Relaxed structures: W6PdZn

A uniaxial stress strained W6PdZn along [110]. Positive strain is tensile. The atoms and the rest of the lattice relaxed, so that the only stress is the imposed one.

W6PdZn (P4/mmm), -0.8% uniaxial strain along [110], relaxed in PBE (VASP):
{"group": "Cmmm", "cell": {"a": 5.65, "b": 5.676, "c": 7.799}, "sites": [["Pd", "2d", 0, 0, 0.5], ["W", "2b", 0, 0.5, 0], ["W", "2c", 0, 0.5, 0.5], ["W", "8m", 0.25, 0.25, 0.2476], ["Zn", "2a", 0, 0, 0]]}

W6PdZn (P4/mmm), -1.6% uniaxial strain along [110], relaxed in PBE (VASP):
{"group": "Cmmm", "cell": {"a": 5.605, "b": 5.653, "c": 7.881}, "sites": [["Pd", "2d", 0, 0, 0.5], ["W", "2b", 0, 0.5, 0], ["W", "2c", 0, 0.5, 0.5], ["W", "8m", 0.25, 0.25, 0.2478], ["Zn", "2a", 0, 0, 0]]}

W6PdZn (P4/mmm), -2.4% uniaxial strain along [110], relaxed in PBE (VASP):
{"group": "Cmmm", "cell": {"a": 5.559, "b": 5.626, "c": 7.971}, "sites": [["Pd", "2d", 0, 0, 0.5], ["W", "2b", 0, 0.5, 0], ["W", "2c", 0, 0.5, 0.5], ["W", "8m", 0.25, 0.25, 0.2479], ["Zn", "2a", 0, 0, 0]]}

W6PdZn (P4/mmm), -2.4% uniaxial strain along [110], other dimensions held, relaxed in PBE (VASP):
{"group": "Cmmm", "cell": {"a": 5.559, "b": 5.696, "c": 7.722}, "sites": [["Pd", "2d", 0, 0, 0.5], ["W", "2b", 0, 0.5, 0], ["W", "2c", 0, 0.5, 0.5], ["W", "8m", 0.25, 0.25, 0.2473], ["Zn", "2a", 0, 0, 0]]}
